Monoclinic Sc2In2Ga3N7 from first principles

The starting structure is that of ScN (Fm-3m), with 3/7 of the Sc replaced by Ga and 2/7 of the Sc replaced by In in one ordered arrangement.

Structure relaxed by HSE06 in the program VASP. Relaxed separately: r2SCAN (VASP) and the machine-learned potential PET-MAD-S 1.6+D3(BJ).

Computing times, on virtual CPUs of a shared AMD EPYC server
Method | k-points | One run
HSE06 (VASP) | 3×3×2 | 15 min on 16 CPUs
r2SCAN (VASP) | 6×6×4 | 3.1 min on 8 CPUs
TPSS (VASP) | 6×6×4 | 5.3 min on 4 CPUs
HSE12s (VASP) | 4×4×2 | 30 min on 16 CPUs
HSE06+BSE (VASP) | 7×7×4 | 82 min on 16 CPUs
PET-MAD-S 1.6+D3(BJ) | n/a | under 1 s on 1 CPU
One run is the wall time to compute the 14-atom cell from scratch, at fixed geometry with those k-points, plus any analysis of its bands, orbitals and charges, which differs between methods. Semilocal runs correct the energies, forces and stresses of HSE06 (VASP) for a coarse k-mesh, and a single run's time leaves them out. The time of a method with +BSE in its name includes its semilocal bands and screening, but not the run whose gap it borrows.

A machine-learned potential finds that this structure, once disturbed, distorts and gains at least 19 meV per atom. The HSE06 k-mesh is coarse, which can put its gap about 0.1 eV off.

Band gap (eV): HSE06 gives 2.81, r2SCAN gives 2.07
Formation energy (eV/atom): HSE06 gives −0.526, r2SCAN gives −0.643, PET-MAD-S 1.6+D3(BJ) gives −0.726
Volume per atom (Å³): HSE06 gives 10.94, r2SCAN gives 11.04, PET-MAD-S 1.6+D3(BJ) gives 10.78
Harmonic-mean electron mass (m_e): r2SCAN gives 0.193

In HSE06 the gap is indirect; the conduction edge is mainly N s and Ga s. Excitons were added by the Bethe-Salpeter equation (HSE06+BSE, in VASP), on r2SCAN bands moved rigidly to the gap of HSE06. The equation's k-mesh and limited bands can put its refractive index 5% off, or 10% near the absorption edge. HSE06's gap is often 1 to 3 eV too narrow in a wide-gap crystal, and about 1 eV in a thin film, which puts the excitons too low by as much, and an index up to 15% too high. In HSE06+BSE, the mean refractive index at 589 nm is 3.00.

At 0 K, PET-MAD-S 1.6+D3(BJ) finds it unstable, with imaginary vibration at the zone centre (down to 132i cm⁻¹).

The crystal is monoclinic, Cm (No. 8), with a = 9.900 Å, b = 4.497 Å, c = 6.949 Å, β = 98.3°. Its sites are N 2a (0.208, 0, 0.144), 2a (0.934, 0, 0.285), 2a (0.645, 0, 0.451), 2a (0.362, 0, 0.566), 2a (0.059, 0, 0.718), 2a (0.796, 0, 0.849), 2a (0.506, 0, 0.988); Sc 2a (0.430, 0, 0.284), 2a (0.142, 0, 0.438); Ga 2a (0.002, 0, 0.991), 2a (0.855, 0, 0.578), 2a (0.560, 0, 0.710); In 2a (0.717, 0, 0.144), 2a (0.284, 0, 0.853).